Relaxed structures: Fe4CoPd2Ni

In Fe4CoPd2Ni, a fraction x of the Ni atoms was replaced by Cu. Every composition used one cell of 16 atoms with 2 of these sites, and the atoms and the lattice relaxed.

Fe4CoPd2Cu (P4/mmm), spin-polarized, relaxed in PBEsol (VASP):
{"group": "P4/mmm", "cell": {"a": 5.142, "c": 3.681}, "sites": [["Co", "1d", 0.5, 0.5, 0.5], ["Cu", "1b", 0, 0, 0.5], ["Fe", "4j", 0.2582, 0.2582, 0], ["Pd", "2e", 0, 0.5, 0.5]]}
